Relaxed structures: Ga2AlN3

The amount of Zn in Ga2AlN3 was varied, by putting it in place of one Al atom (site 2 of 2) in cells of 36 and 24 atoms. In each cell the atoms and the lattice relaxed.

Zn substituting for Al (site 2 of 2) in Ga2AlN3 (P3m1), 16.7% Zn, relaxed in PBEsol (VASP):
{"group": "P31m", "cell": {"a": 5.479, "c": 15.435}, "sites": [["Al", "2b", "1/3", "2/3", 0.9969], ["Al", "3c", 0, 0.3347, 0.8349], ["Ga", "1a", 0, 0, 0.3314], ["Ga", "1a", 0, 0, 0.6706], ["Ga", "2b", "1/3", "2/3", 0.3325], ["Ga", "2b", "1/3", "2/3", 0.6696], ["Ga", "3c", 0, 0.3327, 0.5009], ["Ga", "3c", 0, 0.3339, 0.1633], ["N", "1a", 0, 0, 0.1268], ["N", "1a", 0, 0, 0.4583], ["N", "1a", 0, 0, 0.7971], ["N", "2b", "1/3", "2/3", 0.1211], ["N", "2b", "1/3", "2/3", 0.4591], ["N", "2b", "1/3", "2/3", 0.7954], ["N", "3c", 0, 0.3328, 0.6271], ["N", "3c", 0, 0.3347, 0.2909], ["N", "3c", 0, 0.3513, 0.9565], ["Zn", "1a", 0, 0, 0.996]]}

Zn substituting for Al (site 2 of 2) in Ga2AlN3 (P3m1), 25% Zn, relaxed in PBEsol (VASP):
24
Lattice="-1.5803 2.7371 0 -1.5803 -2.7371 0 0 0 30.98" pbc="T T T"
N -1.58 0.912 1.842
Ga 0 0 2.497
N 0 0 4.45
Ga -1.58 0.912 5.095
N -1.58 0.912 7.048
Ga 0 0 7.695
N 0 0 9.645
Ga -1.58 0.912 10.3
N -1.58 0.912 12.25
Al 0 0 12.844
N 0 0 14.732
Zn -1.58 0.912 15.495
N -1.58 0.912 17.491
Ga 0 0 18.097
N 0 0 20.077
Ga -1.58 0.912 20.705
N -1.58 0.912 22.669
Ga 0 0 23.307
N 0 0 25.265
Ga -1.58 0.912 25.91
N -1.58 0.912 27.87
Al 0 0 28.446
N 0 0 30.342
Al -1.58 0.912 30.926
